Relaxed structures: WMo5

Films of WMo5 with (100) faces were cut to different thicknesses. Each has the bulk's composition, and bare surfaces. Indices refer to the conventional cell of the ordered crystal (P2/m). On the cubic axes of the simpler crystal in which Mo and W aren't told apart, (100) is of the type {111}. The in-plane lattice was held at the bulk's, and all atoms relaxed.

WMo5 (P2/m), relaxed in PBEsol:
{"group": "P2/m", "cell": {"a": 2.715, "b": 4.438, "c": 7.668, "beta": 90.07}, "sites": [["Mo", "1a", 0, 0, 0], ["Mo", "2m", 0.3356, 0, 0.3329], ["Mo", "2n", 0.3331, 0.5, 0.8337], ["W", "1f", 0, 0.5, 0.5]]}

The (100) surface of WMo5 (P2/m), 5.4 Å film, relaxed in PBEsol:
12
Lattice="4.4378 0 0 0 7.6681 0 0 0 17.5281" pbc="T T F"
Mo 0 2.544 6.781
Mo 2.219 6.406 6.783
Mo 0 0.003 7.523
W 2.219 3.844 7.506
Mo 2.219 1.29 8.228
Mo 0 5.119 8.228
Mo 0 2.559 9.3
Mo 2.219 6.388 9.3
Mo 0 0.006 10.005
W 2.219 3.834 10.022
Mo 2.219 1.271 10.745
Mo 0 5.133 10.747

The (100) surface of WMo5 (P2/m), 8.1 Å film, relaxed in PBEsol:
18
Lattice="4.4378 0 0 0 7.6681 0 0 0 20.2384" pbc="T T F"
Mo 0 2.555 6.761
Mo 2.219 6.404 6.769
Mo 0 0.005 7.477
W 2.219 3.839 7.468
Mo 2.219 1.286 8.199
Mo 0 5.119 8.196
Mo 0 2.56 9.212
Mo 2.219 6.398 9.215
Mo 0 0.006 10.119
W 2.219 3.84 10.119
Mo 2.219 1.282 11.023
Mo 0 5.12 11.026
Mo 0 2.561 12.042
Mo 2.219 6.395 12.04
Mo 0 0.007 12.761
W 2.219 3.842 12.771
Mo 2.219 1.277 13.469
Mo 0 5.126 13.478

The (100) surface of WMo5 (P2/m), 10.8 Å film, relaxed in PBEsol:
24
Lattice="4.4378 0 0 0 7.6681 0 0 0 22.9487" pbc="T T F"
Mo 0 2.548 6.755
Mo 2.219 6.393 6.764
Mo 0 0.007 7.492
W 2.219 3.835 7.484
Mo 2.219 1.281 8.195
Mo 0 5.122 8.196
Mo 0 2.561 9.203
Mo 2.219 6.397 9.207
Mo 0 0.004 10.079
W 2.219 3.839 10.087
Mo 2.219 1.281 11.011
Mo 0 5.126 11.016
Mo 0 2.558 11.933
Mo 2.219 6.402 11.938
Mo 0 0.012 12.87
W 2.219 3.845 12.862
Mo 2.219 1.286 13.741
Mo 0 5.122 13.746
Mo 0 2.561 14.753
Mo 2.219 6.403 14.754
Mo 0 0.008 15.457
W 2.219 3.849 15.465
Mo 2.219 1.29 16.185
Mo 0 5.135 16.194
